Triclinic Li3Hg2In3Se6S2 from first principles

Li3Hg2In3Se6S2 was modelled from Ag3Hg2In3Te8 (P-4) by replacing Te by Se, then replacing Ag by Li, then replacing 25% of the Se by S in an ordered pattern.

We optimised the atoms and lattice with plane-wave HSE06 in our DFT code. For comparison we relaxed it with r2SCAN (our DFT code) and the machine-learned potential SevenNet-0.

Computing times, on virtual CPUs of a shared AMD EPYC server
Method | k-points | One run
HSE06 (our DFT code) | 3×3×2 | 2.2 min on 2 CPUs
r2SCAN (our DFT code) | 5×5×3 | 3 min on 2 CPUs
TPSS (VASP) | 5×5×3 | not given
HISS (our DFT code) | 3×3×2 | 2.7 min on 2 CPUs
SevenNet-0 | n/a | under 1 s on 1 CPU
One run is the wall time to compute the 16-atom cell from scratch, at fixed geometry with those k-points, plus any analysis of its bands, orbitals and charges, which differs between methods. Semilocal runs correct the energies, forces and stresses of HSE06 (our DFT code) and HISS (our DFT code) for a coarse k-mesh, and a single run's time leaves them out.

Spin-orbit coupling is left out of the properties listed below, though the crystal holds Hg. The formation energy's elemental references include the S8 molecule. The HSE06 k-mesh is coarse, which can put its gap about 0.05 eV off.

Property | HSE06 | r2SCAN | SevenNet-0
Band gap (eV) | 1.87 | 1.39 | n/a
Formation energy (eV/atom) | −0.842 | −0.864 | −0.715
Volume per atom (Å³) | 26.16 | 26.17 | 27.02
Bulk modulus (GPa) | 39 | 39 | 32
Harmonic-mean electron mass (m_e) | n/a | 0.179 | n/a
Harmonic-mean hole mass (m_e) | n/a | 0.46 | n/a

In HSE06 the gap is direct. HLE16 in the program VASP disagrees on the harmonic-mean hole mass, giving 0.74 m_e.

At 0 K, PBEsol in our DFT code finds no imaginary vibration at the zone centre.

The crystal is triclinic (P1). Its primitive cell in extended XYZ format, in Å:
16
Lattice="5.995 -0.0047 -0.0064 -0.0047 5.9645 0.0142 -0.0127 0.0278 11.7065" pbc="T T T"
Li 0.063 0.08 0.079
Li 0.063 2.917 2.768
Li 3.058 5.889 8.798
In 2.957 2.955 0.013
In 5.936 3.029 8.828
In 2.964 0.035 2.858
S 1.525 1.489 1.43
S 4.487 4.476 7.422
Se 1.457 4.554 10.29
Se 4.505 4.486 1.434
Se 4.477 1.458 10.283
Se 1.422 4.468 4.284
Se 4.513 1.549 4.277
Se 1.498 1.479 7.453
Hg 5.925 5.965 5.902
Hg 2.987 3.043 5.889